Relaxed structures: Zr2TiN3

Biaxial strain was applied to Zr2TiN3 in the (010) plane. Positive strain is tensile. Indices refer to the conventional cell of the ordered crystal (P21/m). On the cubic axes of the simpler crystal in which Ti and Zr aren't told apart, (010) is of the type {110}. The atoms and the rest of the lattice relaxed, so that the only stress is the imposed one.

Zr2TiN3 (P21/m), -2% biaxial strain in the (010) plane, relaxed in PBEsol (VASP):
{"group": "P2_1/m", "cell": {"a": 5.339, "b": 3.195, "c": 7.545, "beta": 90.06}, "sites": [["N", "2e", 0.0921, 0.25, 0.3272], ["N", "2e", 0.2668, 0.75, 0.0035], ["N", "2e", 0.4239, 0.25, 0.6758], ["Ti", "2e", 0.419, 0.25, 0.1621], ["Zr", "2e", 0.0853, 0.25, 0.8374], ["Zr", "2e", 0.2525, 0.75, 0.5]]}

Zr2TiN3 (P21/m), -1% biaxial strain in the (010) plane, relaxed in PBEsol (VASP):
{"group": "P2_1/m", "cell": {"a": 5.393, "b": 3.172, "c": 7.622, "beta": 90.06}, "sites": [["N", "2e", 0.0912, 0.25, 0.3275], ["N", "2e", 0.2664, 0.75, 0.0039], ["N", "2e", 0.4238, 0.25, 0.6759], ["Ti", "2e", 0.4192, 0.25, 0.1617], ["Zr", "2e", 0.0858, 0.25, 0.8371], ["Zr", "2e", 0.2529, 0.75, 0.4993]]}

Zr2TiN3 (P21/m), +1% biaxial strain in the (010) plane, relaxed in PBEsol (VASP):
{"group": "P2_1/m", "cell": {"a": 5.502, "b": 3.13, "c": 7.776, "beta": 90.06}, "sites": [["N", "2e", 0.0893, 0.25, 0.3282], ["N", "2e", 0.2654, 0.75, 0.0049], ["N", "2e", 0.4236, 0.25, 0.6762], ["Ti", "2e", 0.4197, 0.25, 0.1606], ["Zr", "2e", 0.0871, 0.25, 0.8361], ["Zr", "2e", 0.2539, 0.75, 0.4973]]}

Zr2TiN3 (P21/m), +2% biaxial strain in the (010) plane, relaxed in PBEsol (VASP):
{"group": "P2_1/m", "cell": {"a": 5.557, "b": 3.108, "c": 7.853, "beta": 90.06}, "sites": [["N", "2e", 0.0882, 0.25, 0.3286], ["N", "2e", 0.2649, 0.75, 0.0055], ["N", "2e", 0.4235, 0.25, 0.6764], ["Ti", "2e", 0.4202, 0.25, 0.16], ["Zr", "2e", 0.088, 0.25, 0.8354], ["Zr", "2e", 0.2546, 0.75, 0.4962]]}

Zr2TiN3 (P21/m), +2% biaxial strain in the (010) plane, other dimensions held, relaxed in PBEsol (VASP):
{"group": "P2_1/m", "cell": {"a": 5.557, "b": 3.151, "c": 7.853, "beta": 90.06}, "sites": [["N", "2e", 0.0882, 0.25, 0.3286], ["N", "2e", 0.2644, 0.75, 0.0048], ["N", "2e", 0.4229, 0.25, 0.6757], ["Ti", "2e", 0.4201, 0.25, 0.1596], ["Zr", "2e", 0.0877, 0.25, 0.8355], ["Zr", "2e", 0.2543, 0.75, 0.4961]]}
